NiAgIn4 (I422)

The starting structure is that of AgIn2 (I4/mcm), with 1/2 of the Ag replaced by Ni in one ordered arrangement.

PBE: plane-wave DFT (Quantum ESPRESSO), gave the structure
SevenNet-0: machine-learned potential, relaxed for itself

Computing times, on virtual CPUs of a shared server
Method | k-points | One run
PBE (Quantum ESPRESSO) | 8×8×8 | 2.1 min on 8 CPUs
SevenNet-0 | n/a | under 1 s on 1 CPU
One run is the wall time to compute the 6-atom cell from scratch, at fixed geometry with those k-points, plus any analysis of its bands, orbitals and charges, which differs between methods.

The density of states is a broadened average over interpolated bands, and can be 20% or more from the value at the Fermi level itself. The properties listed below are for a state with no moment on Ni.

Method | Formation energy (eV/atom) | Volume per atom (Å³) | Density of states at E_F (states/eV per atom)
PBE | −0.032 | 20.97 | 0.48
SevenNet-0 | −0.046 | 21.22 | n/a

It has no band gap in PBE, and the states at the Fermi level are mainly In p and Ni d.

At 0 K, SevenNet-0 finds almost no stiffness against one strain.

data_NiAgIn4
_symmetry_space_group_name_H-M 'I422'
_symmetry_Int_Tables_number 97
_cell_length_a 6.768
_cell_length_b 6.768
_cell_length_c 5.493
_cell_angle_alpha 90
_cell_angle_beta 90
_cell_angle_gamma 90
loop_
_atom_site_label
_atom_site_fract_x
_atom_site_fract_y
_atom_site_fract_z
Ni1 0 0 0
Ag1 0 0 0.5
In1 0.3393 0.1607 0.25